Relaxed structures: GeSe

In a sheet of GeSe, every Ge atom was replaced by Cd or Pb. Each began in the structure of GeSe, and the atoms and the in-plane lattice relaxed within its symmetry.

A sheet of CdSe, unstable to distortion according to a learned potential, relaxed in PBE (GPAW):
2
Lattice="4.4237 0 0 -2.2119 3.831 0 0 0 14.5713" pbc="T T F"
Cd 0 0 7.137
Se 0 2.554 7.435

A sheet of PbSe, relaxed in PBE (GPAW):
2
Lattice="4.0716 0 0 -2.0358 3.5261 0 0 0 14.7073" pbc="T T F"
Pb 0 0 6.579
Se 0 2.351 8.129
